Relaxed structures: CaCO3

In CaCO3, every Ca atom was replaced by Mg or Zn. Each began in the structure of CaCO3, and the atoms and the lattice relaxed within its symmetry.

CaCO3 (R-3c), relaxed in PBEsol (VASP):
{"group": "R-3c", "cell": {"a": 5.007, "c": 16.855}, "sites": [["C", "6a", 0, 0, 0.25], ["Ca", "6b", 0, 0, 0], ["O", "18e", 0, 0.2586, 0.25]]}

MgCO3 (R-3c), relaxed in PBEsol (VASP):
{"group": "R-3c", "cell": {"a": 4.648, "c": 14.883}, "sites": [["C", "6a", 0, 0, 0.25], ["Mg", "6b", 0, 0, 0], ["O", "18e", 0, 0.2781, 0.75]]}

ZnCO3 (R-3c), relaxed in PBEsol (VASP):
{"group": "R-3c", "cell": {"a": 4.665, "c": 14.88}, "sites": [["C", "6a", 0, 0, 0.25], ["O", "18e", 0, 0.2773, 0.75], ["Zn", "6b", 0, 0, 0]]}
